Relaxed structures from a DFT study of interstitial As in CdS (P63mc)

They can include metastable forms and reference structures, such as a clean host or a free molecule. Learned potentials proposed many of the starting structures, and made any amorphous part.

A periodic cell (AsCd24S24, charge -1), relaxed in r2SCAN+rVV10:
49
Lattice="8.2872 0 -6.7361 -4.1436 7.1769 -6.7361 4.1436 7.1769 6.7361" pbc="T T T"
As 2.934 6.391 -11.287
Cd 6.154 8.453 -10.063
Cd 4.57 4.82 -10.044
Cd 1.995 8.354 -9.994
S 4.207 4.844 -7.541
S 2.123 8.501 -7.485
S 6.182 8.472 -7.53
Cd 2.104 6.066 -6.827
Cd 8.274 2.383 -6.689
Cd 4.161 2.451 -6.714
Cd 6.257 6.072 -6.715
Cd 8.25 9.675 -6.711
Cd -2.101 6.032 -6.637
Cd 4.2 9.784 -6.578
S 5.864 11.621 -4.599
S 2.159 5.862 -4.279
S 4.199 2.51 -4.182
S 8.259 2.472 -4.179
S -1.665 6.1 -4.157
S 6.305 6.228 -4.197
S -0.05 9.59 -4.226
S 8.506 9.613 -4.205
S 3.856 9.29 -4.118
Cd 8.294 4.872 -3.48
Cd 6.243 8.738 -3.451
Cd 2.171 1.25 -3.366
Cd 4.316 4.919 -3.398
Cd 0.192 4.668 -3.295
Cd 1.804 8.144 -3.326
Cd 3.817 11.759 -3.274
S 8.313 4.885 -0.965
S 10.355 8.553 -0.979
S 0.113 11.982 -0.975
S 4.191 4.834 -0.858
S 6.244 8.485 -0.901
S 2.068 1.228 -0.838
S 0.027 4.802 -0.784
S 2.02 8.398 -0.812
S 4.126 12.038 -0.81
Cd 10.439 6.104 -0.289
Cd 6.277 6.079 -0.114
Cd 4.134 9.608 -0.093
Cd 4.136 2.433 -0.017
Cd 2.114 6.007 -0.021
S 6.243 6.085 2.429
S 4.258 9.548 2.445
S 2.154 5.968 2.499
Cd 4.249 4.797 3.257
Cd 2.214 8.351 3.26

A periodic cell (AsCd24S24, charge +1), relaxed in r2SCAN+rVV10:
49
Lattice="8.2872 0 -6.7361 -4.1436 7.1769 -6.7361 4.1436 7.1769 6.7361" pbc="T T T"
As 4.701 8.117 -11.924
Cd 4.239 4.726 -10.059
S 2.058 8.382 -7.609
S 6.183 8.388 -7.643
S 4.218 4.733 -7.532
Cd 7.809 2.659 -7.405
Cd 2.167 5.998 -6.777
Cd 4.126 9.581 -6.771
Cd 6.229 6.033 -6.719
Cd 0.034 9.577 -6.671
Cd 6.308 13.162 -6.656
Cd 4.041 2.376 -6.628
S 7.579 2.801 -4.724
S 8.225 9.575 -4.27
S -1.902 5.715 -4.201
S 2.251 6.015 -4.248
S 6.283 6.034 -4.196
S 0.207 9.557 -4.165
S 4.217 9.582 -4.246
S 3.947 2.377 -4.084
S 6.298 13.152 -4.125
Cd 0.267 4.735 -3.495
Cd 10.203 8.265 -3.512
Cd 6.047 1.189 -3.38
Cd 4.272 4.784 -3.361
Cd -1.741 8.223 -3.363
Cd 0.087 11.937 -3.352
Cd 8.349 4.822 -3.334
Cd 2.247 8.353 -3.295
Cd 6.224 8.388 -3.313
Cd 4.243 11.915 -3.33
S 0.056 5.016 -0.977
S 10.095 8.267 -0.976
S 4.237 4.752 -0.828
S 8.361 4.794 -0.822
S 6.165 8.342 -0.788
S 2.095 8.366 -0.777
S 4.242 11.923 -0.799
S 0.031 11.952 -0.837
S 1.899 1.295 -0.474
Cd -0.025 9.545 -0.058
Cd 2.192 5.953 -0.014
Cd 6.286 5.96 0.042
Cd 2.143 13.003 0.006
Cd 4.144 9.545 0.099
S 2.151 5.873 2.501
S 6.313 5.948 2.6
S 4.088 9.472 2.655
Cd 6.105 8.269 3.464

A periodic cell (AsCd24S24, charge +1, atomic moments summing to 1.1 μB), relaxed in r2SCAN+rVV10:
49
Lattice="8.2872 0 -6.7361 -4.1436 7.1769 -6.7361 4.1436 7.1769 6.7361" pbc="T T T"
Cd 4.151 4.79 -10.045
Cd 1.813 8.212 -10
S 4.138 4.746 -7.533
S 2.036 8.317 -7.531
S 6.211 8.327 -7.502
Cd 4.106 9.54 -6.79
Cd 2.062 5.919 -6.709
Cd 6.193 5.918 -6.673
Cd -0.03 9.522 -6.689
Cd 6.196 13.105 -6.73
S 7.401 2.772 -4.532
As 9.583 2.871 -4.466
S 4.191 9.631 -4.264
S 4.027 2.367 -4.189
S -2.062 5.897 -4.244
S 2.123 5.969 -4.188
S 6.109 6.114 -4.166
S 0.238 9.545 -4.158
S 8.269 9.619 -4.218
S 6.23 13.114 -4.205
Cd 0.059 4.771 -3.426
Cd 10.317 8.429 -3.433
Cd 0.006 11.957 -3.356
Cd 4.134 11.968 -3.354
Cd 4.159 4.732 -3.33
Cd 8.207 5.134 -3.263
Cd 2.288 8.324 -3.322
Cd 6.213 8.484 -3.337
Cd -1.551 8.04 -3.157
S -0.027 4.829 -0.895
S 10.222 8.277 -0.913
S 2.029 1.175 -0.816
S 4.125 4.722 -0.8
S 8.243 4.767 -0.807
S 2.063 8.343 -0.812
S 6.172 8.348 -0.821
S -0.033 11.934 -0.838
S 4.129 11.942 -0.827
Cd -0.145 2.372 -0.379
Cd 2.065 5.945 -0.017
Cd 6.163 5.968 0.018
Cd 8.235 9.531 0.019
Cd 0.006 9.559 0
Cd 4.121 9.553 0.008
Cd 2.043 13.123 -0.045
S 2.099 6.035 2.523
S 6.209 5.964 2.543
S 4.129 9.564 2.54
Cd 6.146 8.327 3.382

A periodic cell (AsCd24S24, charge +3), relaxed in r2SCAN+rVV10:
49
Lattice="8.2872 0 -6.7361 -4.1436 7.1769 -6.7361 4.1436 7.1769 6.7361" pbc="T T T"
As 4.145 7.185 -12.033
S 4.165 4.731 -7.507
S 2.013 8.354 -7.507
S 6.229 8.418 -7.52
Cd 2.132 5.975 -6.745
Cd 6.156 6.037 -6.745
Cd 4.108 9.493 -6.746
S 8.29 2.142 -4.299
S -2.291 6.134 -4.289
S 6.469 13.294 -4.289
S 4.07 2.451 -4.207
S 6.165 5.951 -4.235
S 2.059 6.062 -4.236
S 8.309 9.471 -4.202
S 0.112 9.638 -4.204
S 4.231 9.556 -4.238
Cd 0.176 4.735 -3.378
Cd 8.25 4.961 -3.38
Cd 3.987 11.841 -3.369
Cd 2.046 1.242 -3.339
Cd 4.09 4.827 -3.349
Cd 6.236 8.319 -3.337
Cd 10.369 8.307 -3.344
Cd 2.15 8.417 -3.341
Cd 0.058 11.999 -3.335
Cd 6.013 1.327 -3.215
Cd -1.844 8.52 -3.228
Cd 8.314 11.719 -3.218
S 8.133 4.672 -0.901
S -0.033 4.96 -0.901
S 4.291 11.878 -0.894
S 2.03 1.2 -0.786
S 4.091 4.774 -0.837
S 6.233 8.329 -0.827
S 10.372 8.318 -0.787
S 2.092 8.401 -0.83
S 0.017 11.977 -0.785
Cd -0.041 2.595 -0.264
Cd 10.19 5.83 -0.24
Cd 2.254 13.077 -0.248
Cd 4.099 2.418 0.018
Cd 2.094 6.033 0.003
Cd 6.131 5.965 0.004
Cd 4.18 9.5 0.016
Cd 8.281 9.501 0.014
Cd 0.045 9.572 0.018
S 2.095 5.917 2.539
S 6.256 6.042 2.54
S 4.095 9.582 2.552

A periodic cell (AsCd24S24, atomic moments summing to 0.6 μB), relaxed in r2SCAN+rVV10:
49
Lattice="8.2872 0 -6.7361 -4.1436 7.1769 -6.7361 4.1436 7.1769 6.7361" pbc="T T T"
As 3.118 6.797 -11.4
Cd 4.403 4.657 -10.093
Cd 6.204 8.426 -10.096
S 4.148 4.814 -7.599
S 6.193 8.418 -7.563
S 2.06 8.449 -7.473
Cd 2.076 6.019 -6.792
Cd 6.224 6.017 -6.779
Cd 4.14 2.43 -6.727
Cd 8.272 2.395 -6.696
Cd -2.127 6.028 -6.651
Cd 4.163 9.646 -6.686
Cd 8.279 9.579 -6.745
S 6.111 12.028 -4.607
S 2.138 5.964 -4.257
S 4.145 2.502 -4.197
S 8.375 2.579 -4.186
S 6.239 6.092 -4.248
S 4.053 9.484 -4.168
S 8.419 9.475 -4.223
S 0.009 9.562 -4.213
S -1.869 6.003 -4.134
Cd 8.326 4.954 -3.459
Cd 2.127 1.242 -3.352
Cd 4.22 4.884 -3.359
Cd 2.007 8.297 -3.357
Cd 6.24 8.484 -3.403
Cd 0.156 4.759 -3.324
Cd 3.984 11.883 -3.272
Cd 6.183 1.417 -3.219
S 0.104 11.918 -0.953
S 8.221 4.803 -0.937
S 6.223 8.437 -0.865
S 10.339 8.435 -0.877
S 2.05 1.211 -0.828
S 0.016 4.793 -0.806
S 4.156 4.819 -0.833
S 2.07 8.379 -0.833
S 4.111 12.017 -0.789
Cd 10.388 5.935 -0.402
Cd 4.095 2.432 0.005
Cd 2.082 6 0.001
Cd 6.223 6.05 -0.049
Cd 4.137 9.597 -0.039
S 2.191 6.016 2.527
S 6.272 6.06 2.48
S 4.231 9.596 2.493
Cd 4.253 4.773 3.265
Cd 2.215 8.386 3.343

A periodic cell (AsCd24S24, charge +2, atomic moments summing to 0.6 μB), relaxed in r2SCAN+rVV10:
49
Lattice="8.2872 0 -6.7361 -4.1436 7.1769 -6.7361 4.1436 7.1769 6.7361" pbc="T T T"
As 4.138 7.159 -11.635
S 4.134 4.764 -7.518
S 2.056 8.367 -7.533
S 6.209 8.376 -7.545
Cd 2.06 5.974 -6.755
Cd 4.133 9.56 -6.759
Cd 6.193 5.987 -6.747
S 4.107 2.44 -4.222
S 8.301 2.408 -4.24
S -2.088 6.003 -4.229
S 2.065 6.025 -4.236
S 6.195 5.995 -4.23
S 8.311 9.503 -4.233
S 0.077 9.61 -4.234
S 4.183 9.561 -4.24
S 6.262 13.172 -4.226
Cd 2.076 1.218 -3.366
Cd 0.132 4.725 -3.368
Cd 4.127 4.828 -3.38
Cd 8.272 4.916 -3.379
Cd 2.119 8.393 -3.366
Cd 6.229 8.368 -3.363
Cd 4.024 11.883 -3.375
Cd 6.078 1.321 -3.254
Cd -1.901 8.498 -3.268
Cd 8.317 11.752 -3.235
S -0.018 4.844 -0.867
S 4.123 4.782 -0.859
S 8.222 4.753 -0.87
S 4.183 11.917 -0.871
S 2.068 1.198 -0.828
S 2.077 8.364 -0.849
S 6.208 8.359 -0.847
S 10.342 8.362 -0.837
S -0.003 11.933 -0.841
Cd -0.018 2.462 -0.161
Cd 10.296 5.925 -0.175
Cd 2.123 13.115 -0.168
Cd 4.124 2.415 -0.024
Cd 2.082 5.986 -0.019
Cd 6.17 5.981 -0.024
Cd 0.023 9.544 -0.026
Cd 4.143 9.526 -0.01
Cd 8.262 9.524 -0.01
S 2.097 5.951 2.516
S 6.233 6.019 2.512
S 4.142 9.563 2.523
Cd 4.182 4.806 3.359
Cd 2.099 8.336 3.356

A periodic cell (AsCd24S24, charge -3), relaxed in r2SCAN+rVV10:
49
Lattice="8.2872 0 -6.7361 -4.1436 7.1769 -6.7361 4.1436 7.1769 6.7361" pbc="T T T"
As 4.129 7.173 -11.774
Cd 4.141 5.025 -10.227
Cd 2.279 8.246 -10.218
Cd 6.021 8.261 -10.225
S 4.134 4.827 -7.629
S 6.185 8.34 -7.622
S 2.119 8.356 -7.628
Cd 1.98 5.928 -6.884
Cd 6.29 5.928 -6.863
Cd 4.153 9.666 -6.877
Cd 0.05 9.541 -6.808
Cd 8.311 2.258 -6.396
Cd -2.199 6.026 -6.393
Cd 6.295 13.238 -6.364
S 4.295 2.347 -4.27
S 2.28 5.858 -4.306
S 6.253 6.201 -4.286
S -0.095 9.483 -4.267
S 3.952 9.459 -4.3
S 8.269 9.718 -4.268
S 8.315 2.998 -3.824
S -1.532 5.704 -3.833
S 5.677 12.838 -3.797
Cd 4.384 4.739 -3.45
Cd 1.927 8.201 -3.455
Cd 6.157 8.59 -3.452
Cd 0.462 4.509 -3.175
Cd 8.359 5.325 -3.185
Cd 3.636 11.701 -3.169
S 2.166 1.195 -0.908
S 4.213 4.786 -0.9
S 2.041 8.306 -0.901
S 6.169 8.424 -0.896
S 10.306 8.446 -0.908
S -0.049 11.891 -0.9
S 0.113 4.614 -0.655
S 8.371 4.973 -0.664
S 3.926 11.929 -0.651
Cd -0.038 9.546 -0.077
Cd 8.28 9.616 -0.078
Cd 2.128 5.936 0.009
Cd 6.22 6.044 0.018
Cd 4.076 9.526 0.027
S 5.968 5.91 2.51
S 2.154 6.249 2.496
S 4.341 9.413 2.518
Cd 3.918 4.67 3.372
Cd 6.441 8.239 3.358
Cd 2.095 8.637 3.367

A periodic cell (AsCd24S24, charge +3), relaxed in HSE06:
49
Lattice="8.2872 0 -6.7361 -4.1436 7.1769 -6.7361 4.1436 7.1769 6.7361" pbc="T T T"
As 4.146 7.185 -12.045
S 4.167 4.733 -7.51
S 2.016 8.356 -7.511
S 6.23 8.417 -7.52
Cd 2.126 5.972 -6.747
Cd 6.166 6.032 -6.746
Cd 4.109 9.504 -6.747
S 8.29 2.11 -4.303
S -2.319 6.149 -4.295
S 6.497 13.308 -4.294
S 4.068 2.445 -4.2
S 6.169 5.952 -4.234
S 2.061 6.055 -4.235
S 8.309 9.473 -4.197
S 0.104 9.637 -4.198
S 4.223 9.555 -4.237
Cd 0.181 4.729 -3.373
Cd 8.253 4.969 -3.373
Cd 3.979 11.837 -3.364
Cd 2.042 1.237 -3.34
Cd 4.092 4.825 -3.348
Cd 6.234 8.32 -3.337
Cd 10.369 8.309 -3.344
Cd 2.145 8.414 -3.341
Cd 0.055 11.999 -3.337
Cd 6.007 1.33 -3.212
Cd -1.84 8.521 -3.222
Cd 8.313 11.712 -3.213
S 8.157 4.689 -0.895
S -0.029 4.934 -0.896
S 4.269 11.889 -0.889
S 2.034 1.203 -0.788
S 4.09 4.778 -0.835
S 6.233 8.328 -0.825
S 10.368 8.323 -0.79
S 2.094 8.402 -0.828
S 0.018 11.976 -0.787
Cd -0.039 2.577 -0.271
Cd 2.24 13.087 -0.256
Cd 10.206 5.842 -0.249
Cd 4.099 2.422 0.022
Cd 2.09 6.033 0.001
Cd 6.136 5.963 0.001
Cd 4.181 9.503 0.013
Cd 8.279 9.501 0.018
Cd 0.048 9.574 0.02
S 2.092 5.922 2.539
S 6.253 6.036 2.539
S 4.098 9.582 2.55

A periodic cell (AsCd24S24, charge +2, net moment 1 μB), relaxed in HSE06:
49
Lattice="8.2872 0 -6.7361 -4.1436 7.1769 -6.7361 4.1436 7.1769 6.7361" pbc="T T T"
As 4.14 7.157 -11.611
S 4.139 4.764 -7.516
S 2.055 8.367 -7.531
S 6.212 8.38 -7.544
Cd 2.065 5.973 -6.752
Cd 4.134 9.559 -6.753
Cd 6.197 5.99 -6.744
S 8.298 2.387 -4.251
S 4.099 2.44 -4.222
S -2.11 6.007 -4.245
S 2.06 6.021 -4.233
S 6.196 5.986 -4.228
S 8.308 9.496 -4.231
S 0.08 9.612 -4.23
S 4.186 9.565 -4.234
S 6.282 13.181 -4.241
Cd 2.067 1.216 -3.367
Cd 0.127 4.728 -3.369
Cd 4.124 4.829 -3.38
Cd 8.272 4.914 -3.379
Cd 2.122 8.389 -3.367
Cd 6.224 8.358 -3.365
Cd 4.029 11.884 -3.375
Cd -1.889 8.504 -3.26
Cd 6.063 1.33 -3.245
Cd 8.316 11.733 -3.225
S 8.217 4.748 -0.873
S 4.123 4.784 -0.859
S -0.017 4.851 -0.873
S 4.192 11.917 -0.876
S 2.067 1.198 -0.827
S 2.079 8.368 -0.85
S 6.209 8.359 -0.848
S 10.347 8.361 -0.835
S -0.002 11.939 -0.84
Cd -0.017 2.471 -0.175
Cd 10.288 5.922 -0.191
Cd 2.133 13.112 -0.185
Cd 4.124 2.417 -0.02
Cd 2.083 5.99 -0.017
Cd 6.17 5.982 -0.023
Cd 0.026 9.549 -0.023
Cd 4.145 9.528 -0.01
Cd 8.265 9.525 -0.01
S 2.092 5.953 2.519
S 6.238 6.017 2.515
S 4.135 9.568 2.525
Cd 4.18 4.81 3.356
Cd 2.096 8.335 3.358

A periodic cell (AsCd24S24, charge +1), relaxed in HSE06:
49
Lattice="8.2872 0 -6.7361 -4.1436 7.1769 -6.7361 4.1436 7.1769 6.7361" pbc="T T T"
As 4.7 8.112 -11.929
Cd 4.243 4.727 -10.065
S 2.06 8.383 -7.607
S 6.191 8.387 -7.644
S 4.221 4.739 -7.536
Cd 7.81 2.66 -7.399
Cd 2.171 5.998 -6.777
Cd 4.131 9.58 -6.767
Cd 6.234 6.034 -6.722
Cd 0.041 9.585 -6.665
Cd 6.313 13.166 -6.665
S 7.594 2.777 -4.71
S 8.228 9.57 -4.266
S -1.916 5.733 -4.214
S 2.244 6.009 -4.247
S 6.281 6.025 -4.199
S 0.199 9.553 -4.164
S 4.212 9.581 -4.237
S 3.953 2.382 -4.093
S 6.305 13.156 -4.136
Cd 0.248 4.751 -3.502
Cd 10.206 8.269 -3.509
Cd 6.036 1.183 -3.378
Cd 4.267 4.787 -3.356
Cd -1.737 8.212 -3.362
Cd 0.079 11.93 -3.351
Cd 8.349 4.825 -3.338
Cd 2.239 8.351 -3.298
Cd 6.223 8.383 -3.316
Cd 4.248 11.919 -3.332
S 0.052 5.003 -0.984
S 10.107 8.28 -0.97
S 4.234 4.759 -0.82
S 8.361 4.791 -0.827
S 6.163 8.344 -0.789
S 2.094 8.366 -0.78
S 4.243 11.924 -0.798
S 0.034 11.951 -0.837
S 1.906 1.289 -0.454
Cd -0.024 9.548 -0.055
Cd 2.183 5.951 -0.016
Cd 6.289 5.963 0.043
Cd 2.143 12.992 0.006
Cd 4.142 9.546 0.1
Cd 8.182 9.557 0.099
S 2.147 5.879 2.499
S 6.306 5.943 2.604
S 4.093 9.481 2.663
Cd 6.109 8.268 3.465

A periodic cell (AsCd24S24, net moment 1 μB), relaxed in HSE06:
49
Lattice="8.2872 0 -6.7361 -4.1436 7.1769 -6.7361 4.1436 7.1769 6.7361" pbc="T T T"
As 3.114 6.806 -11.397
Cd 4.406 4.644 -10.086
Cd 6.2 8.425 -10.091
S 4.15 4.811 -7.596
S 6.191 8.423 -7.559
S 2.055 8.444 -7.479
Cd 2.076 6.016 -6.786
Cd 6.223 6.021 -6.78
Cd 4.144 2.425 -6.727
Cd 8.274 2.396 -6.699
Cd -2.124 6.028 -6.656
Cd 4.157 9.647 -6.691
S 6.121 12.05 -4.593
S 4.143 2.5 -4.196
S 8.374 2.563 -4.194
S 2.132 5.966 -4.247
S 6.244 6.083 -4.247
S 4.066 9.497 -4.175
S 8.407 9.479 -4.231
S 0.006 9.56 -4.209
S -1.895 6.004 -4.141
Cd 8.327 4.938 -3.459
Cd 0.109 11.946 -3.465
Cd 2.128 1.234 -3.351
Cd 4.219 4.882 -3.362
Cd 2.017 8.305 -3.364
Cd 6.238 8.477 -3.403
Cd 0.138 4.765 -3.33
Cd 3.99 11.883 -3.278
Cd 6.185 1.434 -3.217
S 8.234 4.809 -0.932
S 6.222 8.439 -0.863
S 10.346 8.428 -0.879
S 0.102 11.923 -0.945
S 2.052 1.214 -0.827
S 0.016 4.797 -0.81
S 4.158 4.819 -0.833
S 2.073 8.378 -0.838
S 4.114 12.015 -0.798
Cd 10.395 5.934 -0.403
Cd 6.228 6.051 -0.05
Cd 4.096 2.431 0.009
Cd 2.084 6.002 0.003
Cd -0.006 9.581 -0.017
Cd 4.137 9.599 -0.036
S 2.188 6.013 2.532
S 6.271 6.05 2.481
S 4.232 9.594 2.5
Cd 2.209 8.389 3.337

A periodic cell (AsCd24S24, charge -1), relaxed in HSE06:
49
Lattice="8.2872 0 -6.7361 -4.1436 7.1769 -6.7361 4.1436 7.1769 6.7361" pbc="T T T"
As 2.917 6.371 -11.281
Cd 6.153 8.457 -10.06
Cd 4.56 4.816 -10.045
Cd 2.002 8.37 -9.998
S 4.212 4.85 -7.543
S 2.105 8.483 -7.49
S 6.189 8.478 -7.528
Cd 2.104 6.055 -6.816
Cd 8.275 2.39 -6.697
Cd 4.169 2.454 -6.722
Cd 6.261 6.078 -6.723
Cd 8.257 9.677 -6.715
Cd -2.095 6.036 -6.641
Cd 4.194 9.779 -6.592
S 5.857 11.608 -4.584
S 2.15 5.875 -4.263
S 4.193 2.501 -4.188
S 8.271 2.47 -4.192
S -1.694 6.102 -4.159
S 6.307 6.203 -4.204
S -0.049 9.585 -4.224
S 8.491 9.622 -4.215
S 3.884 9.322 -4.13
Cd 8.302 4.867 -3.467
Cd 2.168 1.24 -3.366
Cd 4.307 4.915 -3.401
Cd 6.249 8.725 -3.442
Cd 0.177 4.67 -3.309
Cd 1.83 8.171 -3.335
Cd 3.818 11.763 -3.273
S 10.363 8.54 -0.975
S 0.121 11.987 -0.967
S 4.194 4.836 -0.859
S 8.317 4.893 -0.948
S 6.245 8.493 -0.888
S 2.069 1.232 -0.838
S 0.032 4.807 -0.796
S 2.023 8.392 -0.819
S 4.125 12.032 -0.812
Cd 10.449 6.098 -0.283
Cd 6.277 6.086 -0.111
Cd 4.131 9.608 -0.089
Cd 4.136 2.434 -0.014
Cd 2.117 6.007 -0.02
S 6.232 6.072 2.433
S 2.155 5.976 2.502
S 4.256 9.543 2.452
Cd 4.241 4.79 3.264
Cd 2.203 8.36 3.258

A periodic cell (AsCd24S24, charge +1, net moment 2 μB), relaxed in HSE06:
49
Lattice="8.2872 0 -6.7361 -4.1436 7.1769 -6.7361 4.1436 7.1769 6.7361" pbc="T T T"
Cd 4.152 4.794 -10.048
Cd 1.82 8.217 -10.005
S 4.139 4.746 -7.535
S 2.038 8.318 -7.538
S 6.222 8.328 -7.506
Cd 4.11 9.541 -6.794
Cd 2.066 5.922 -6.707
Cd 6.193 5.921 -6.673
Cd -0.029 9.521 -6.697
Cd 6.198 13.111 -6.73
S 7.406 2.788 -4.533
As 9.575 2.849 -4.458
S 4.19 9.625 -4.263
S 4.039 2.368 -4.187
S -2.053 5.897 -4.24
S 2.117 5.969 -4.185
S 6.107 6.103 -4.166
S 0.214 9.544 -4.166
S 8.274 9.617 -4.213
S 6.224 13.12 -4.203
Cd 0.059 4.763 -3.423
Cd 0.004 11.952 -3.355
Cd 4.129 11.965 -3.357
Cd 4.152 4.732 -3.325
Cd 8.201 5.15 -3.259
Cd 2.274 8.331 -3.33
Cd 6.214 8.48 -3.339
Cd -1.525 8.024 -3.147
S -0.03 4.825 -0.89
S 10.227 8.287 -0.91
S 2.022 1.181 -0.815
S 4.125 4.724 -0.797
S 8.245 4.771 -0.811
S 2.068 8.343 -0.816
S 6.17 8.35 -0.821
S -0.031 11.938 -0.836
S 4.13 11.946 -0.827
Cd -0.148 2.377 -0.387
Cd 2.064 5.944 -0.021
Cd 6.164 5.968 0.02
Cd 8.233 9.533 0.022
Cd 0.011 9.562 0.004
Cd 4.121 9.557 0.012
Cd 2.043 13.128 -0.045
S 2.089 6.012 2.518
S 6.204 5.968 2.546
S 4.126 9.558 2.546
Cd 2.029 8.411 3.3
Cd 6.151 8.331 3.38

A periodic cell (AsCd24S24, charge -3), relaxed in HSE06:
49
Lattice="8.2872 0 -6.7361 -4.1436 7.1769 -6.7361 4.1436 7.1769 6.7361" pbc="T T T"
As 4.129 7.172 -11.764
Cd 4.143 5.01 -10.212
Cd 2.266 8.256 -10.208
Cd 6.034 8.268 -10.215
S 4.139 4.823 -7.614
S 6.185 8.344 -7.611
S 2.114 8.355 -7.618
Cd 1.981 5.926 -6.883
Cd 6.294 5.931 -6.859
Cd 4.149 9.662 -6.87
Cd 8.317 2.26 -6.408
Cd -2.2 6.019 -6.402
Cd 6.292 13.24 -6.375
S 4.28 2.348 -4.267
S 2.265 5.859 -4.298
S 6.257 6.191 -4.277
S -0.087 9.494 -4.268
S 3.959 9.471 -4.288
S 8.274 9.707 -4.267
S 8.317 2.967 -3.845
S -1.561 5.717 -3.848
S 5.701 12.856 -3.811
Cd 4.376 4.744 -3.455
Cd 1.933 8.204 -3.457
Cd 6.156 8.584 -3.454
Cd 0.43 4.524 -3.192
Cd 8.356 5.288 -3.195
Cd 3.669 11.723 -3.182
S 2.172 1.188 -0.902
S 4.209 4.788 -0.902
S 2.043 8.308 -0.902
S 6.172 8.422 -0.896
S 10.309 8.454 -0.902
S -0.058 11.886 -0.896
S 0.117 4.624 -0.67
S 8.363 4.967 -0.671
S 3.934 11.923 -0.662
Cd 4.188 2.367 -0.074
Cd -0.035 9.547 -0.076
Cd 8.282 9.611 -0.076
Cd 2.127 5.941 0.013
Cd 6.216 6.041 0.018
Cd 4.081 9.527 0.026
S 5.982 5.911 2.511
S 2.144 6.237 2.501
S 4.335 9.423 2.518
Cd 3.923 4.68 3.376
Cd 6.429 8.237 3.366
Cd 2.101 8.632 3.373

A periodic cell (AsCd24S24, charge +3), relaxed in DD-RSH-CAM:
49
Lattice="8.2872 0 -6.7361 -4.1436 7.1769 -6.7361 4.1436 7.1769 6.7361" pbc="T T T"
As 4.146 7.185 -12.047
S 4.169 4.732 -7.508
S 2.014 8.355 -7.509
S 6.23 8.419 -7.518
Cd 2.127 5.97 -6.745
Cd 6.167 6.034 -6.745
Cd 4.108 9.504 -6.746
S 8.29 2.092 -4.309
S -2.334 6.157 -4.3
S 6.511 13.317 -4.299
S 4.066 2.446 -4.2
S 6.171 5.949 -4.233
S 2.057 6.055 -4.234
S 8.31 9.47 -4.197
S 0.106 9.639 -4.197
S 4.225 9.558 -4.236
Cd 0.163 4.74 -3.38
Cd 4.091 4.827 -3.35
Cd 8.252 4.949 -3.38
Cd 3.998 11.847 -3.371
Cd 2.04 1.238 -3.337
Cd 6.233 8.319 -3.338
Cd 10.37 8.307 -3.34
Cd 2.147 8.414 -3.342
Cd 0.056 12.001 -3.334
Cd 6.006 1.331 -3.211
Cd -1.839 8.521 -3.221
Cd 8.313 11.71 -3.212
S 8.152 4.686 -0.9
S -0.029 4.94 -0.9
S 4.275 11.887 -0.893
S 2.031 1.201 -0.783
S 4.088 4.778 -0.835
S 6.233 8.326 -0.825
S 10.371 8.32 -0.785
S 2.095 8.403 -0.828
S 0.018 11.98 -0.782
Cd -0.039 2.58 -0.273
Cd 10.203 5.841 -0.251
Cd 2.243 13.085 -0.258
Cd 4.098 2.421 0.022
Cd 2.089 6.034 0.003
Cd 6.135 5.961 0.003
Cd 4.183 9.504 0.015
Cd 8.28 9.5 0.018
Cd 0.048 9.575 0.02
S 2.09 5.918 2.543
S 6.257 6.036 2.543
S 4.096 9.586 2.554

A periodic cell (AsCd24S24, charge +2, net moment 1 μB), relaxed in DD-RSH-CAM:
49
Lattice="8.2872 0 -6.7361 -4.1436 7.1769 -6.7361 4.1436 7.1769 6.7361" pbc="T T T"
As 4.14 7.158 -11.613
S 4.139 4.763 -7.511
S 2.055 8.366 -7.527
S 6.212 8.38 -7.541
Cd 2.066 5.973 -6.75
Cd 4.133 9.559 -6.751
Cd 6.197 5.99 -6.743
S 8.298 2.373 -4.256
S 4.096 2.441 -4.221
S -2.124 6.013 -4.25
S 2.057 6.02 -4.232
S 6.198 5.983 -4.227
S 8.308 9.493 -4.23
S 0.083 9.613 -4.23
S 4.187 9.568 -4.232
S 6.296 13.188 -4.246
Cd 2.065 1.217 -3.366
Cd 0.116 4.734 -3.373
Cd 4.123 4.831 -3.382
Cd 8.271 4.903 -3.383
Cd 2.124 8.389 -3.368
Cd 6.223 8.356 -3.366
Cd 4.041 11.89 -3.379
Cd -1.887 8.505 -3.258
Cd 6.061 1.332 -3.242
Cd 8.315 11.729 -3.221
S 8.213 4.746 -0.876
S 4.122 4.784 -0.86
S -0.018 4.855 -0.876
S 4.196 11.915 -0.879
S 2.066 1.197 -0.825
S 2.079 8.368 -0.85
S 6.209 8.359 -0.848
S 10.348 8.36 -0.832
S -0.002 11.94 -0.838
Cd -0.016 2.474 -0.18
Cd 10.285 5.92 -0.194
Cd 2.136 13.11 -0.189
Cd 4.124 2.418 -0.019
Cd 2.083 5.991 -0.016
Cd 6.169 5.982 -0.022
Cd 0.026 9.549 -0.022
Cd 4.146 9.528 -0.009
Cd 8.265 9.524 -0.009
S 2.091 5.95 2.521
S 6.241 6.017 2.517
S 4.133 9.57 2.527
Cd 4.181 4.811 3.357
Cd 2.097 8.333 3.359
